Crystal record: Rb6PBi (R-3m)

Rb6PBi was derived from Cs6SbBi (R-3m; itself made from Cs3Bi by substitution) by replacing Sb by P, then replacing Cs by Rb.

Structure relaxed by PBEsol in the program Quantum ESPRESSO. Also run on that structure: the hybrid HSE06@PBE (GPAW) and r2SCAN (VASP). Relaxed separately: the machine-learned potential PET-OMat-S.

Computing times, on virtual CPUs of a shared server
Method | k-points | One run
PBEsol (Quantum ESPRESSO) | 5×5×5 | 2.9 min on 6 CPUs
r2SCAN (VASP) | 5×5×5 | not given
HSE06@PBE (GPAW) | 3×3×3 | not given
PET-OMat-S | n/a | under 1 s on 1 CPU
One run is the wall time to compute the 8-atom cell from scratch, at fixed geometry with those k-points, plus any analysis of its bands, orbitals and charges, which differs between methods.

A machine-learned potential finds that this structure, once disturbed, distorts and gains at least 37 meV per atom. Spin-orbit coupling is left out of the properties listed below, though the crystal holds Bi. The formation energy's elemental references include orthorhombic P.

Property | Method and value
Band gap (eV) | PBEsol gives 0.17, HSE06@PBE gives 0.84, r2SCAN gives 0.72
Formation energy (eV/atom) | PBEsol gives −0.221, PET-OMat-S gives −0.185
Volume per atom (Å³) | PBEsol gives 39.93, PET-OMat-S gives 43.77
Bulk modulus (GPa) | PET-OMat-S gives 8

Local-orbital PBEsol+D3(BJ) in the program SIESTA disagrees on the formation energy, giving −0.412 eV/atom. Local-orbital PBE in the program CP2K has no result, as it relaxes the parent to another structure.

At 0 K, PET-OMat-S finds a vibration that is very soft or unstable.

{"space_group": "R-3m (No. 166, hexagonal axes)", "abc_angstrom": [6.094, 6.094, 29.796], "angles": [90, 90, 120], "sites": [["P", "3b", 0, 0, 0.5], ["Rb", "6c", 0, 0, 0.3868], ["Rb", "6c", 0, 0, 0.1344], ["Rb", "6c", 0, 0, 0.2624], ["Bi", "3a", 0, 0, 0]]}